Crystal record: TiVSi2 (Cmmm)

The starting structure is that of TiSi (Pmm2), with 1/2 of the Ti replaced by V in one ordered arrangement.

We optimised the atoms and lattice with plane-wave PBE in Quantum ESPRESSO, keeping the symmetry. We then ran LAK (VASP) on the result. For comparison we relaxed it with the machine-learned potential PET-MAD-S 1.6.

Computing times, on virtual CPUs of a shared server
Method | k-points | One run
PBE (Quantum ESPRESSO) | 14×14×5 | 2.8 min on 2 CPUs
LAK (VASP) | 14×14×5 | not given
PET-MAD-S 1.6 | n/a | under 1 s on 1 CPU
One run is the wall time to compute the 4-atom cell from scratch, at fixed geometry with those k-points, plus any analysis of its bands, orbitals and charges, which differs between methods.

The density of states is a broadened average over interpolated bands, and can be 20% or more from the value at the Fermi level itself. The Fermi velocity is from interpolated bands, which at times puts it 10 to 20% too low.

The crystal is orthorhombic (Cmmm). Its primitive cell in POSCAR format:
TiVSi2
1.0
1.7366 0 -2.1333
1.7366 0 2.1333
0 -7.4593 0
Si Ti V
2 1 1
Direct
0.4492 0.5508 0.2596
0.4492 0.5508 0.7404
0.9492 0.0508 0
0.9492 0.0508 0.5

Property | PBE | PET-MAD-S 1.6 | LAK
Formation energy (eV/atom) | −0.406 | −0.397 | n/a
Volume per atom (Å³) | 13.82 | 13.58 | n/a
Bulk modulus (GPa) | n/a | 146 | n/a
Density of states at E_F (states/eV per atom) | 0.66 | n/a | 0.58
Mean Fermi velocity (10⁵ m/s) | 3.3 | n/a | 3.9

It has no band gap in PBE, and the states at the Fermi level are mainly V d and Ti d. With 18×18×7 k-points in place of 14×14×5, PBE gives a mean Fermi velocity of 3.6 × 10⁵ m/s.

At 0 K, PET-MAD-S 1.6 finds it unstable, with imaginary vibration in a supercell of 64 atoms (down to 30i cm⁻¹).